Relaxed structures: Y2InN3

The Y and In atoms of Y2InN3 were arranged in different patterns on the sites that they share. All patterns used one cell of 12 atoms with 6 of these sites, and the atoms and the lattice relaxed.

Y2InN3 (C2/c), relaxed in PBE (VASP):
{"group": "C2/c", "cell": {"a": 5.906, "b": 10.293, "c": 5.956, "beta": 109.29}, "sites": [["In", "4e", 0, 0.4184, 0.75], ["N", "4c", 0.25, 0.25, 0], ["N", "8f", 0.247, 0.0846, 0.5017], ["Y", "4e", 0, 0.0843, 0.75], ["Y", "4e", 0, 0.2521, 0.25]]}
